Relaxed structures: TiCr5Ga2

In TiCr5Ga2, every Ga atom was replaced by Al, In or Tl. Each began in the structure of TiCr5Ga2, and the atoms and the lattice relaxed within its symmetry.

TiCr5Ga2 (P-4m2), relaxed in PBEsol (GPAW):
{"group": "P-4m2", "cell": {"a": 4.631, "c": 4.588}, "sites": [["Cr", "1d", 0, 0, 0.5], ["Cr", "4k", 0.2534, 0.5, 0.748], ["Ga", "2g", 0, 0.5, 0.2547], ["Ti", "1a", 0, 0, 0]]}

TiCr5Ga2 (P-4m2), relaxed in OFR2 (VASP):
{"group": "P-4m2", "cell": {"a": 4.623, "c": 4.565}, "sites": [["Cr", "1d", 0, 0, 0.5], ["Cr", "4k", 0.2594, 0.5, 0.7481], ["Ga", "2g", 0, 0.5, 0.2554], ["Ti", "1a", 0, 0, 0]]}

TiCr5Al2 (P-4m2), relaxed in PBEsol (GPAW):
{"group": "P-4m2", "cell": {"a": 4.639, "c": 4.606}, "sites": [["Al", "2g", 0, 0.5, 0.2579], ["Cr", "1d", 0, 0, 0.5], ["Cr", "4k", 0.252, 0.5, 0.7504], ["Ti", "1a", 0, 0, 0]]}

TiCr5Al2 (P-4m2), relaxed in OFR2 (VASP):
{"group": "P-4m2", "cell": {"a": 4.624, "c": 4.61}, "sites": [["Al", "2g", 0, 0.5, 0.259], ["Cr", "1d", 0, 0, 0.5], ["Cr", "4k", 0.2517, 0.5, 0.751], ["Ti", "1a", 0, 0, 0]]}

TiCr5In2 (P-4m2), relaxed in PBEsol (GPAW):
{"group": "P-4m2", "cell": {"a": 4.876, "c": 4.678}, "sites": [["Cr", "1d", 0, 0, 0.5], ["Cr", "4k", 0.2747, 0.5, 0.7575], ["In", "2g", 0, 0.5, 0.2643], ["Ti", "1a", 0, 0, 0]]}

TiCr5In2 (P-4m2), relaxed in OFR2 (VASP):
{"group": "P-4m2", "cell": {"a": 4.902, "c": 4.664}, "sites": [["Cr", "1d", 0, 0, 0.5], ["Cr", "4k", 0.2823, 0.5, 0.762], ["In", "2g", 0, 0.5, 0.2696], ["Ti", "1a", 0, 0, 0]]}

TiCr5Tl2 (P-4m2), unstable to distortion according to a learned potential, relaxed in PBEsol (GPAW):
{"group": "P-4m2", "cell": {"a": 4.934, "c": 4.683}, "sites": [["Cr", "1d", 0, 0, 0.5], ["Cr", "4k", 0.2798, 0.5, 0.7584], ["Ti", "1a", 0, 0, 0], ["Tl", "2g", 0, 0.5, 0.2652]]}

TiCr5Tl2 (P-4m2), unstable to distortion according to a learned potential, relaxed in OFR2 (VASP):
{"group": "P-4m2", "cell": {"a": 4.958, "c": 4.675}, "sites": [["Cr", "1d", 0, 0, 0.5], ["Cr", "4k", 0.2864, 0.5, 0.7646], ["Ti", "1a", 0, 0, 0], ["Tl", "2g", 0, 0.5, 0.272]]}

TiCr5Al2 (P-4m2), held on the lattice of TiCr5Ga2, relaxed in r2SCAN (VASP) (doubtful):
{"group": "P-4m2", "cell": {"a": 4.651, "c": 4.583}, "sites": [["Al", "2g", 0, 0.5, 0.2589], ["Cr", "1d", 0, 0, 0.5], ["Cr", "4k", 0.2534, 0.5, 0.7511], ["Ti", "1a", 0, 0, 0]]}

TiCr5Al2 (P-4m2), held on the lattice of TiCr5Ga2, relaxed in PBEsol (GPAW):
{"group": "P-4m2", "cell": {"a": 4.631, "c": 4.588}, "sites": [["Al", "2g", 0, 0.5, 0.2577], ["Cr", "1d", 0, 0, 0.5], ["Cr", "4k", 0.2523, 0.5, 0.7504], ["Ti", "1a", 0, 0, 0]]}

TiCr5Al2 (P-4m2), held on the lattice of TiCr5Ga2, relaxed in OFR2 (VASP):
{"group": "P-4m2", "cell": {"a": 4.623, "c": 4.566}, "sites": [["Al", "2g", 0, 0.5, 0.2586], ["Cr", "1d", 0, 0, 0.5], ["Cr", "4k", 0.2533, 0.5, 0.751], ["Ti", "1a", 0, 0, 0]]}
